Relaxed structures: YScGaN3

In YScGaN3, every Y atom was replaced by Al, La or Dy. Each began in the structure of YScGaN3, and the atoms and the lattice relaxed within its symmetry.

LaScGaN3 (P3m1), held on the lattice of YScGaN3, relaxed in PBE (VASP):
{"group": "P3m1", "cell": {"a": 3.268, "c": 7.778}, "sites": [["Ga", "1c", "2/3", "1/3", 0.3445], ["La", "1b", "1/3", "2/3", 0.005], ["N", "1a", 0, 0, 0.2099], ["N", "1b", "1/3", "2/3", 0.4957], ["N", "1c", "2/3", "1/3", 0.8046], ["Sc", "1a", 0, 0, 0.6404]]}
